Relaxed structures: CsIn2

In CsIn2, every Cs atom was replaced by K, Rb or Ba. Each began in the structure of CsIn2, and the atoms and the lattice relaxed within its symmetry.

CsIn2 (Imma), relaxed in optPBE-vdW (VASP):
{"group": "Imma", "cell": {"a": 5.46, "b": 9.531, "c": 8.93}, "sites": [["Cs", "4e", 0, 0.25, 0.9109], ["In", "8h", 0, 0.0861, 0.3413]]}

CsIn2 (Imma), relaxed in r2SCAN+D3(BJ)-ATM (our DFT code):
{"group": "Imma", "cell": {"a": 5.362, "b": 9.431, "c": 8.499}, "sites": [["Cs", "4e", 0, 0.25, 0.9046], ["In", "8h", 0, 0.0881, 0.3424]]}

KIn2 (Imma), relaxed in PBEsol (our DFT code):
{"group": "Imma", "cell": {"a": 5.053, "b": 8.582, "c": 8.577}, "sites": [["In", "8h", 0, 0.073, 0.3404], ["K", "4e", 0, 0.25, 0.9297]]}

KIn2 (Imma), relaxed in HSE06 (our DFT code):
{"group": "Imma", "cell": {"a": 5.108, "b": 8.707, "c": 8.743}, "sites": [["In", "8h", 0, 0.0724, 0.3399], ["K", "4e", 0, 0.25, 0.9304]]}

RbIn2 (Imma), relaxed in PBEsol (our DFT code) (doubtful: two programs disagree under PBEsol):
{"group": "Imma", "cell": {"a": 5.162, "b": 8.973, "c": 8.49}, "sites": [["In", "8h", 0, 0.0808, 0.342], ["Rb", "4e", 0, 0.25, 0.9168]]}

RbIn2 (Imma), relaxed in optPBE-vdW (VASP):
{"group": "Imma", "cell": {"a": 5.294, "b": 9.086, "c": 8.972}, "sites": [["In", "8h", 0, 0.0775, 0.3404], ["Rb", "4e", 0, 0.25, 0.9233]]}

RbIn2 (Imma), relaxed in r2SCAN+D3(BJ)-ATM (our DFT code):
{"group": "Imma", "cell": {"a": 5.178, "b": 9.057, "c": 8.492}, "sites": [["In", "8h", 0, 0.0819, 0.3423], ["Rb", "4e", 0, 0.25, 0.9132]]}

RbIn2 (Imma), relaxed in HSE06 (our DFT code):
{"group": "Imma", "cell": {"a": 5.224, "b": 9.133, "c": 8.667}, "sites": [["In", "8h", 0, 0.0813, 0.341], ["Rb", "4e", 0, 0.25, 0.9167]]}

RbIn2 (Imma), relaxed in LDA (CP2K):
{"group": "Imma", "cell": {"a": 5.086, "b": 8.849, "c": 8.309}, "sites": [["In", "8h", 0, 0.0806, 0.3423], ["Rb", "4e", 0, 0.25, 0.9155]]}

RbIn2 (Imma), held on the lattice of CsIn2, relaxed in r2SCAN (our DFT code):
{"group": "Imma", "cell": {"a": 5.378, "b": 9.481, "c": 8.624}, "sites": [["In", "8h", 0, 0.0849, 0.342], ["Rb", "4e", 0, 0.25, 0.916]]}

RbIn2 (Imma), held on the lattice of CsIn2, relaxed in PBEsol (our DFT code):
{"group": "Imma", "cell": {"a": 5.336, "b": 9.323, "c": 8.355}, "sites": [["In", "8h", 0, 0.0844, 0.3427], ["Rb", "4e", 0, 0.25, 0.9151]]}

RbIn2 (Imma), held on the lattice of CsIn2, relaxed in HSE06 (our DFT code):
{"group": "Imma", "cell": {"a": 5.392, "b": 9.498, "c": 8.713}, "sites": [["In", "8h", 0, 0.0849, 0.3412], ["Rb", "4e", 0, 0.25, 0.9169]]}
